Crystal record: K2LiScI2Br4 (I4/m)

K2LiScI2Br4 was modelled from K2LiScBr6 (I4/m) by replacing 33.3% of the Br by I in an ordered pattern.

Method
r2SCAN: meta-GGA DFT (our DFT code), gave the structure
HSE06: hybrid DFT (VASP), at the r2SCAN geometry
PBEsol: plane-wave DFT (our DFT code), relaxed for itself
r2SCAN50: hybrid DFT (VASP), at the r2SCAN geometry

Computing times, on virtual CPUs of a shared AMD EPYC server
Method | k-points | One run
r2SCAN (our DFT code) | 5×5×5 | 69 s on 1 CPU
PBEsol (our DFT code) | 5×5×5 | 40 s on 1 CPU
r2SCAN50 (VASP) | 3×3×3 | not given
HSE06 (VASP) | 3×3×3 | not given
One run is the wall time to compute the 10-atom cell from scratch, at fixed geometry with those k-points, plus any analysis of its bands, orbitals and charges, which differs between methods.

Spin-orbit coupling is left out of the properties listed below, though the crystal holds I. The formation energy's elemental references include the Br2 molecule and the I2 molecule. r2SCAN50 is a global hybrid on r2SCAN. r2SCAN50 typically makes a semiconductor's gap 2.2 eV too wide.

Properties
Property | Method and value
Band gap (eV) | r2SCAN gives 3.22, HSE06 gives 4.15, PBEsol gives 2.83, r2SCAN50 gives 7.11
Formation energy (eV/atom) | r2SCAN gives −1.923, PBEsol gives −1.735
Volume per atom (Å³) | r2SCAN gives 32.16, PBEsol gives 30.84
Mean static permittivity | r2SCAN gives 12.3, PBEsol gives 12.0
Bulk modulus (GPa) | PBEsol gives 20
Harmonic-mean hole mass (m_e) | r2SCAN gives 1.86, PBEsol gives 1.70
Mean electronic permittivity | r2SCAN gives 3.47, PBEsol gives 3.89
Shear modulus (GPa) | PBEsol gives 11

In r2SCAN the gap is nearly direct; the valence edge is mainly I p and Br p; the conduction edge is mainly Sc d.

Stability
At 0 K, r2SCAN finds no imaginary vibration at the zone centre.

Structure
The crystal is tetragonal, I4/m (No. 87), with a = 7.352 Å, c = 11.902 Å. Its sites are Li 2a (0, 0, 0); K 4d (0, 1/2, 1/4); Sc 2b (0, 0, 1/2); I 4e (0, 0, 0.2542); Br 8h (0.190, 0.320, 0). K has 4 Br at 3.54 and 4 I at 3.68 Å; Li has 4 Br at 2.74 and 2 I at 3.03 Å; Sc has 4 Br at 2.64 and 2 I at 2.93 Å.